Relaxed structures: Fe4Co2PdNi

A uniaxial stress strained Fe4Co2PdNi along [110]. Positive strain is tensile. The atoms and the rest of the lattice relaxed, so that the only stress is the imposed one.

Fe4Co2PdNi (P4mm), -2% uniaxial strain along [110], spin-polarized, relaxed in PBEsol (VASP):
{"group": "Cmm2", "cell": {"a": 3.702, "b": 3.772, "c": 13.136}, "sites": [["Co", "2b", 0, 0.5, 0.1188], ["Co", "2b", 0, 0.5, 0.8919], ["Fe", "2a", 0, 0, 0.0049], ["Fe", "2a", 0, 0, 0.2376], ["Fe", "2a", 0, 0, 0.4859], ["Fe", "2a", 0, 0, 0.7714], ["Ni", "2b", 0, 0.5, 0.3612], ["Pd", "2b", 0, 0.5, 0.6282]]}

Fe4Co2PdNi (P4mm), -1% uniaxial strain along [110], spin-polarized, relaxed in PBEsol (VASP):
{"group": "Cmm2", "cell": {"a": 3.74, "b": 3.774, "c": 13.028}, "sites": [["Co", "2b", 0, 0.5, 0.1188], ["Co", "2b", 0, 0.5, 0.8922], ["Fe", "2a", 0, 0, 0.005], ["Fe", "2a", 0, 0, 0.2374], ["Fe", "2a", 0, 0, 0.4857], ["Fe", "2a", 0, 0, 0.7717], ["Ni", "2b", 0, 0.5, 0.3608], ["Pd", "2b", 0, 0.5, 0.6284]]}

Fe4Co2PdNi (P4mm), +1% uniaxial strain along [110], spin-polarized, relaxed in PBEsol (VASP):
{"group": "Cmm2", "cell": {"a": 3.782, "b": 3.815, "c": 12.812}, "sites": [["Co", "2b", 0, 0.5, 0.1075], ["Co", "2b", 0, 0.5, 0.8804], ["Fe", "2a", 0, 0, 0.2278], ["Fe", "2a", 0, 0, 0.5151], ["Fe", "2a", 0, 0, 0.7627], ["Fe", "2a", 0, 0, 0.9946], ["Ni", "2b", 0, 0.5, 0.6403], ["Pd", "2b", 0, 0.5, 0.3716]]}

Fe4Co2PdNi (P4mm), +2% uniaxial strain along [110], spin-polarized, relaxed in PBEsol (VASP):
{"group": "Cmm2", "cell": {"a": 3.788, "b": 3.853, "c": 12.705}, "sites": [["Co", "2b", 0, 0.5, 0.1075], ["Co", "2b", 0, 0.5, 0.8798], ["Fe", "2a", 0, 0, 0.2278], ["Fe", "2a", 0, 0, 0.5155], ["Fe", "2a", 0, 0, 0.7625], ["Fe", "2a", 0, 0, 0.9944], ["Ni", "2b", 0, 0.5, 0.6408], ["Pd", "2b", 0, 0.5, 0.3717]]}

Fe4Co2PdNi (P4mm), +2% uniaxial strain along [110], other dimensions held, spin-polarized, relaxed in PBEsol (VASP):
{"group": "Cmm2", "cell": {"a": 3.778, "b": 3.853, "c": 12.92}, "sites": [["Co", "2b", 0, 0.5, 0.1073], ["Co", "2b", 0, 0.5, 0.8807], ["Fe", "2a", 0, 0, 0.2276], ["Fe", "2a", 0, 0, 0.5149], ["Fe", "2a", 0, 0, 0.7631], ["Fe", "2a", 0, 0, 0.9947], ["Ni", "2b", 0, 0.5, 0.6404], ["Pd", "2b", 0, 0.5, 0.3714]]}
